Relaxed structures: GaAlP2

In GaAlP2, one Ga atom in 8 was replaced by Cd or In. All runs used one cell of 32 atoms, in which the atoms and the lattice relaxed.

GaAlP2 (R-3m), relaxed in r2SCAN (our DFT code):
{"group": "R-3m", "cell": {"a": 3.852, "c": 38.79}, "sites": [["Al", "6c", 0, 0, 0.4664], ["Ga", "6c", 0, 0, 0.0317], ["P", "6c", 0, 0, 0.2226], ["P", "6c", 0, 0, 0.2797]]}

GaAlP2 (R-3m), relaxed in BEEF-vdW (VASP):
{"group": "R-3m", "cell": {"a": 3.89, "c": 39.074}, "sites": [["Al", "6c", 0, 0, 0.4666], ["Ga", "6c", 0, 0, 0.032], ["P", "6c", 0, 0, 0.2221], ["P", "6c", 0, 0, 0.279]]}

GaAlP2 (R-3m), relaxed in r2SCAN+D3(BJ)-ATM (our DFT code):
{"group": "R-3m", "cell": {"a": 3.838, "c": 38.665}, "sites": [["Al", "6c", 0, 0, 0.4664], ["Ga", "6c", 0, 0, 0.0316], ["P", "6c", 0, 0, 0.2226], ["P", "6c", 0, 0, 0.2797]]}

GaAlP2 (R-3m), relaxed in B3LYP (our DFT code):
{"group": "R-3m", "cell": {"a": 3.905, "c": 39.122}, "sites": [["Al", "6c", 0, 0, 0.4666], ["Ga", "6c", 0, 0, 0.0319], ["P", "6c", 0, 0, 0.2221], ["P", "6c", 0, 0, 0.2792]]}

Cd substituting for Ga in GaAlP2 (R-3m), 1 in 8, relaxed in r2SCAN (our DFT code):
{"group": "R3m", "cell": {"a": 7.715, "c": 39.173}, "sites": [["Al", "3a", 0, 0, 0.0318], ["Al", "3a", 0, 0, 0.9663], ["Al", "9b", 0, 0.5, 0.9663], ["Al", "9b", 0.1671, 0.3342, 0.3665], ["Cd", "3a", 0, 0, 0.4702], ["Ga", "3a", 0, 0, 0.5341], ["Ga", "9b", 0.0006, 0.5003, 0.5319], ["Ga", "9b", 0.1674, 0.3348, 0.8018], ["P", "3a", 0, 0, 0.2204], ["P", "3a", 0, 0, 0.2772], ["P", "3a", 0, 0, 0.723], ["P", "3a", 0, 0, 0.7796], ["P", "9b", 0.0034, 0.5017, 0.7222], ["P", "9b", 0.012, 0.506, 0.7779], ["P", "9b", 0.1668, 0.3335, 0.5546], ["P", "9b", 0.1676, 0.3353, 0.6111]]}

Cd substituting for Ga in GaAlP2 (R-3m), 1 in 8, relaxed in PBEsol (our DFT code):
{"group": "R3m", "cell": {"a": 7.684, "c": 39.106}, "sites": [["Al", "3a", 0, 0, 0.0337], ["Al", "3a", 0, 0, 0.9683], ["Al", "9b", 0.0008, 0.5004, 0.9668], ["Al", "9b", 0.1667, 0.3334, 0.3669], ["Cd", "3a", 0, 0, 0.5301], ["Ga", "3a", 0, 0, 0.4662], ["Ga", "9b", 0.0015, 0.5007, 0.5314], ["Ga", "9b", 0.167, 0.334, 0.8015], ["P", "3a", 0, 0, 0.2202], ["P", "3a", 0, 0, 0.2768], ["P", "3a", 0, 0, 0.7229], ["P", "3a", 0, 0, 0.7797], ["P", "9b", 0.0001, 0.5001, 0.7789], ["P", "9b", 0.0018, 0.5009, 0.7224], ["P", "9b", 0.1684, 0.3368, 0.611], ["P", "9b", 0.1721, 0.3443, 0.5552]]}

Cd substituting for Ga in GaAlP2 (R-3m), 1 in 8, relaxed in BEEF-vdW (VASP):
{"group": "R3m", "cell": {"a": 7.795, "c": 39.48}, "sites": [["Al", "3a", 0, 0, 0.0316], ["Al", "3a", 0, 0, 0.9665], ["Al", "9b", 0.0001, 0.5, 0.9665], ["Al", "9b", 0.1671, 0.3342, 0.3663], ["Cd", "3a", 0, 0, 0.47], ["Ga", "3a", 0, 0, 0.5345], ["Ga", "9b", 0.0009, 0.5004, 0.5323], ["Ga", "9b", 0.1675, 0.335, 0.8015], ["P", "3a", 0, 0, 0.2211], ["P", "3a", 0, 0, 0.2777], ["P", "3a", 0, 0, 0.7225], ["P", "3a", 0, 0, 0.7788], ["P", "9b", 0.0034, 0.5017, 0.7217], ["P", "9b", 0.0122, 0.5061, 0.7771], ["P", "9b", 0.1667, 0.3335, 0.5554], ["P", "9b", 0.1677, 0.3354, 0.6116]]}

Cd substituting for Ga in GaAlP2 (R-3m), 1 in 8, relaxed in r2SCAN+D3(BJ)-ATM (our DFT code):
{"group": "R3m", "cell": {"a": 7.686, "c": 39.05}, "sites": [["Al", "3a", 0, 0, 0.0337], ["Al", "3a", 0, 0, 0.9683], ["Al", "9b", 0.0008, 0.5004, 0.9668], ["Al", "9b", 0.1667, 0.3334, 0.367], ["Cd", "3a", 0, 0, 0.5298], ["Ga", "3a", 0, 0, 0.4659], ["Ga", "9b", 0.0013, 0.5007, 0.5315], ["Ga", "9b", 0.167, 0.334, 0.8015], ["P", "3a", 0, 0, 0.2204], ["P", "3a", 0, 0, 0.277], ["P", "3a", 0, 0, 0.7228], ["P", "3a", 0, 0, 0.7796], ["P", "9b", 0.0003, 0.5001, 0.7787], ["P", "9b", 0.0019, 0.501, 0.7222], ["P", "9b", 0.1684, 0.3367, 0.6112], ["P", "9b", 0.1726, 0.3453, 0.5554]]}

Cd substituting for Ga in GaAlP2 (R-3m), 1 in 8, relaxed in HSE06 (our DFT code):
{"group": "R3m", "cell": {"a": 7.721, "c": 39.23}, "sites": [["Al", "3a", 0, 0, 0.4683], ["Al", "3a", 0, 0, 0.5337], ["Al", "9b", 0.0009, 0.5004, 0.4669], ["Al", "9b", 0.1667, 0.3333, 0.867], ["Cd", "3a", 0, 0, 0.0299], ["Ga", "3a", 0, 0, 0.9658], ["Ga", "9b", 0.0012, 0.5006, 0.0316], ["Ga", "9b", 0.167, 0.3341, 0.3011], ["P", "3a", 0, 0, 0.2228], ["P", "3a", 0, 0, 0.2792], ["P", "3a", 0, 0, 0.7208], ["P", "3a", 0, 0, 0.777], ["P", "9b", 0.0002, 0.5001, 0.2784], ["P", "9b", 0.0019, 0.501, 0.2222], ["P", "9b", 0.1684, 0.3367, 0.1112], ["P", "9b", 0.1727, 0.3454, 0.0558]]}

In substituting for Ga in GaAlP2 (R-3m), 1 in 8, relaxed in r2SCAN (our DFT code):
{"group": "R3m", "cell": {"a": 7.744, "c": 39.006}, "sites": [["Al", "3a", 0, 0, 0.4666], ["Al", "3a", 0, 0, 0.5326], ["Al", "9b", 0.0003, 0.5001, 0.4665], ["Al", "9b", 0.1669, 0.3338, 0.8668], ["Ga", "3a", 0, 0, 0.0354], ["Ga", "9b", 0.167, 0.3339, 0.3649], ["Ga", "9b", 0.1672, 0.3344, 0.3013], ["In", "3a", 0, 0, 0.9698], ["P", "3a", 0, 0, 0.2226], ["P", "3a", 0, 0, 0.2796], ["P", "3a", 0, 0, 0.7204], ["P", "3a", 0, 0, 0.7774], ["P", "9b", 0.0022, 0.5011, 0.2217], ["P", "9b", 0.0126, 0.5063, 0.2783], ["P", "9b", 0.1674, 0.3348, 0.1112], ["P", "9b", 0.1677, 0.3354, 0.0544]]}

In substituting for Ga in GaAlP2 (R-3m), 1 in 8, relaxed in PBEsol (our DFT code):
{"group": "R3m", "cell": {"a": 7.717, "c": 38.939}, "sites": [["Al", "3a", 0, 0, 0.4666], ["Al", "3a", 0, 0, 0.5326], ["Al", "9b", 0.0002, 0.5001, 0.4665], ["Al", "9b", 0.1669, 0.3338, 0.8668], ["Ga", "3a", 0, 0, 0.0354], ["Ga", "9b", 0.167, 0.334, 0.3649], ["Ga", "9b", 0.1671, 0.3341, 0.3014], ["In", "3a", 0, 0, 0.9698], ["P", "3a", 0, 0, 0.2227], ["P", "3a", 0, 0, 0.2798], ["P", "3a", 0, 0, 0.7202], ["P", "3a", 0, 0, 0.7773], ["P", "9b", 0.0021, 0.5011, 0.2218], ["P", "9b", 0.0125, 0.5063, 0.2785], ["P", "9b", 0.1674, 0.3348, 0.1111], ["P", "9b", 0.1678, 0.3356, 0.0542]]}

In substituting for Ga in GaAlP2 (R-3m), 1 in 8, relaxed in BEEF-vdW (VASP):
{"group": "R3m", "cell": {"a": 7.819, "c": 39.303}, "sites": [["Al", "3a", 0, 0, 0.4667], ["Al", "3a", 0, 0, 0.5324], ["Al", "9b", 0.0003, 0.5002, 0.4666], ["Al", "9b", 0.1668, 0.3336, 0.8666], ["Ga", "3a", 0, 0, 0.0357], ["Ga", "9b", 0.1669, 0.3338, 0.3653], ["Ga", "9b", 0.1671, 0.3342, 0.301], ["In", "3a", 0, 0, 0.9694], ["P", "3a", 0, 0, 0.2221], ["P", "3a", 0, 0, 0.2789], ["P", "3a", 0, 0, 0.7211], ["P", "3a", 0, 0, 0.7778], ["P", "9b", 0.0022, 0.5011, 0.2213], ["P", "9b", 0.0124, 0.5062, 0.2777], ["P", "9b", 0.1674, 0.3347, 0.1117], ["P", "9b", 0.1676, 0.3353, 0.0551]]}

In substituting for Ga in GaAlP2 (R-3m), 1 in 8, relaxed in r2SCAN+D3(BJ)-ATM (our DFT code):
{"group": "R3m", "cell": {"a": 7.715, "c": 38.88}, "sites": [["Al", "3a", 0, 0, 0.0326], ["Al", "3a", 0, 0, 0.9666], ["Al", "9b", 0.0003, 0.5001, 0.9665], ["Al", "9b", 0.1669, 0.3338, 0.3668], ["Ga", "3a", 0, 0, 0.5355], ["Ga", "9b", 0.167, 0.3339, 0.8649], ["Ga", "9b", 0.1671, 0.3343, 0.8014], ["In", "3a", 0, 0, 0.4698], ["P", "3a", 0, 0, 0.2203], ["P", "3a", 0, 0, 0.2774], ["P", "3a", 0, 0, 0.7226], ["P", "3a", 0, 0, 0.7797], ["P", "9b", 0.0022, 0.5011, 0.7217], ["P", "9b", 0.0127, 0.5063, 0.7784], ["P", "9b", 0.1674, 0.3348, 0.6112], ["P", "9b", 0.1678, 0.3355, 0.5544]]}

In substituting for Ga in GaAlP2 (R-3m), 1 in 8, relaxed in HSE06 (our DFT code):
{"group": "R3m", "cell": {"a": 7.749, "c": 39.044}, "sites": [["Al", "3a", 0, 0, 0.4674], ["Al", "3a", 0, 0, 0.5334], ["Al", "9b", 0.0004, 0.5002, 0.4666], ["Al", "9b", 0.1668, 0.3336, 0.8668], ["Ga", "3a", 0, 0, 0.9645], ["Ga", "9b", 0.0006, 0.5003, 0.9682], ["Ga", "9b", 0.0009, 0.5004, 0.0322], ["In", "3a", 0, 0, 0.0305], ["P", "3a", 0, 0, 0.2226], ["P", "3a", 0, 0, 0.2793], ["P", "3a", 0, 0, 0.7207], ["P", "3a", 0, 0, 0.7774], ["P", "9b", 0.0014, 0.5007, 0.2221], ["P", "9b", 0.0021, 0.501, 0.2786], ["P", "9b", 0.1677, 0.3355, 0.1116], ["P", "9b", 0.1727, 0.3454, 0.0552]]}

In substituting for Ga in GaAlP2 (R-3m), 1 in 8, relaxed in B3LYP (our DFT code):
{"group": "R3m", "cell": {"a": 7.849, "c": 39.339}, "sites": [["Al", "3a", 0, 0, 0.0324], ["Al", "3a", 0, 0, 0.9667], ["Al", "9b", 0.0002, 0.5001, 0.9667], ["Al", "9b", 0.1669, 0.3337, 0.3666], ["Ga", "3a", 0, 0, 0.5354], ["Ga", "9b", 0.167, 0.3339, 0.8652], ["Ga", "9b", 0.1673, 0.3346, 0.8011], ["In", "3a", 0, 0, 0.4695], ["P", "3a", 0, 0, 0.2209], ["P", "3a", 0, 0, 0.2779], ["P", "3a", 0, 0, 0.7221], ["P", "3a", 0, 0, 0.7791], ["P", "9b", 0.0022, 0.5011, 0.7213], ["P", "9b", 0.0118, 0.5059, 0.7779], ["P", "9b", 0.1673, 0.3347, 0.6116], ["P", "9b", 0.1675, 0.3351, 0.5549]]}
